Relaxed structures: In2AsSb

In In2AsSb, every Sb atom was replaced by P or Bi. Each began in the structure of In2AsSb, and the atoms and the lattice relaxed within its symmetry.

In2AsSb (P-4m2), unstable to distortion according to a learned potential, relaxed in PBEsol (GPAW):
{"group": "P-4m2", "cell": {"a": 5.577, "c": 3.133}, "sites": [["As", "1d", 0, 0, 0.5], ["In", "2g", 0, 0.5, 0.3336], ["Sb", "1b", 0.5, 0.5, 0]]}

In2AsSb (P-4m2), unstable to distortion according to a learned potential, relaxed in LDA (our DFT code):
{"group": "P-4m2", "cell": {"a": 5.542, "c": 3.106}, "sites": [["As", "1d", 0, 0, 0.5], ["In", "2g", 0, 0.5, 0.3338], ["Sb", "1b", 0.5, 0.5, 0]]}

In2AsSb (P-4m2), unstable to distortion according to a learned potential, relaxed in r2SCAN (our DFT code):
{"group": "P-4m2", "cell": {"a": 5.626, "c": 3.192}, "sites": [["As", "1d", 0, 0, 0.5], ["In", "2g", 0, 0.5, 0.3259], ["Sb", "1b", 0.5, 0.5, 0]]}

In2AsSb (P-4m2), unstable to distortion according to a learned potential, relaxed in vdW-DF (SIESTA):
{"group": "P-4m2", "cell": {"a": 5.851, "c": 3.364}, "sites": [["As", "1d", 0, 0, 0.5], ["In", "2g", 0, 0.5, 0.3226], ["Sb", "1b", 0.5, 0.5, 0]]}

In2AsP (P-4m2), unstable to distortion according to a learned potential, relaxed in PBEsol (GPAW):
{"group": "P-4m2", "cell": {"a": 5.314, "c": 2.973}, "sites": [["As", "1d", 0, 0, 0.5], ["In", "2g", 0, 0.5, 0.1999], ["P", "1b", 0.5, 0.5, 0]]}

In2AsP (P-4m2), unstable to distortion according to a learned potential, relaxed in LDA (our DFT code):
{"group": "P-4m2", "cell": {"a": 5.281, "c": 2.945}, "sites": [["As", "1d", 0, 0, 0.5], ["In", "2g", 0, 0.5, 0.201], ["P", "1b", 0.5, 0.5, 0]]}

In2AsP (P-4m2), unstable to distortion according to a learned potential, relaxed in r2SCAN (our DFT code):
{"group": "P-4m2", "cell": {"a": 5.292, "c": 3.114}, "sites": [["As", "1d", 0, 0, 0.5], ["In", "2g", 0, 0.5, 0.2044], ["P", "1b", 0.5, 0.5, 0]]}

In2AsP (P-4m2), unstable to distortion according to a learned potential, relaxed in vdW-DF (SIESTA):
{"group": "P-4m2", "cell": {"a": 5.519, "c": 3.236}, "sites": [["As", "1d", 0, 0, 0.5], ["In", "2g", 0, 0.5, 0.2008], ["P", "1b", 0.5, 0.5, 0]]}

In2AsBi (P-4m2), unstable to distortion according to a learned potential, relaxed in LDA (our DFT code):
{"group": "P-4m2", "cell": {"a": 5.61, "c": 3.179}, "sites": [["As", "1d", 0, 0, 0.5], ["Bi", "1b", 0.5, 0.5, 0], ["In", "2g", 0, 0.5, 0.4071]]}

In2AsBi (P-4m2), unstable to distortion according to a learned potential, relaxed in vdW-DF (SIESTA):
{"group": "P-4m2", "cell": {"a": 5.928, "c": 3.428}, "sites": [["As", "1d", 0, 0, 0.5], ["Bi", "1b", 0.5, 0.5, 0], ["In", "2g", 0, 0.5, 0.3631]]}

In2AsBi (P-4m2), held on the lattice of In2AsSb, relaxed in PBEsol (GPAW):
{"group": "P-4m2", "cell": {"a": 5.577, "c": 3.133}, "sites": [["As", "1d", 0, 0, 0.5], ["Bi", "1b", 0.5, 0.5, 0], ["In", "2g", 0, 0.5, 0.4089]]}

In2AsBi (P-4m2), held on the lattice of In2AsSb, relaxed in LDA (our DFT code):
{"group": "P-4m2", "cell": {"a": 5.542, "c": 3.106}, "sites": [["As", "1d", 0, 0, 0.5], ["Bi", "1b", 0.5, 0.5, 0], ["In", "2g", 0, 0.5, 0.4112]]}

In2AsBi (P-4m2), held on the lattice of In2AsSb, relaxed in r2SCAN (our DFT code):
{"group": "P-4m2", "cell": {"a": 5.626, "c": 3.192}, "sites": [["As", "1d", 0, 0, 0.5], ["Bi", "1b", 0.5, 0.5, 0], ["In", "2g", 0, 0.5, 0.3951]]}

In2AsBi (P-4m2), held on the lattice of In2AsSb, relaxed in vdW-DF (SIESTA):
{"group": "P-4m2", "cell": {"a": 5.851, "c": 3.364}, "sites": [["As", "1d", 0, 0, 0.5], ["Bi", "1b", 0.5, 0.5, 0], ["In", "2g", 0, 0.5, 0.3711]]}
